Relaxed structures from a DFT study of Si (Fd-3m) with B on 1.85% of the Si sites (9.2×10²⁰ cm⁻³); periodic array of neutral dopants, at the undoped r2SCAN lattice

They can include metastable forms, forms that only their symmetry keeps from distorting, and reference structures, such as a clean host or a free molecule. Many lattices were held, and may come from another functional.

A doped cell (BSi53), relaxed in r2SCAN on the undoped crystal's lattice:
{"group": "F-43m", "cell": {"a": 16.333}, "sites": [["B", "4b", 0, 0, 0.5], ["Si", "4c", 0.25, 0.25, 0.25], ["Si", "16e", 0.0745, 0.0745, 0.5745], ["Si", "16e", 0.0834, 0.0834, 0.9166], ["Si", "16e", 0.1666, 0.1666, 0.1666], ["Si", "16e", 0.1669, 0.1669, 0.8331], ["Si", "24f", 0, 0, 0.1671], ["Si", "24g", 0.0828, 0.25, 0.75], ["Si", "48h", 0.0011, 0.1644, 0.6644], ["Si", "48h", 0.0835, 0.0835, 0.2507]]}
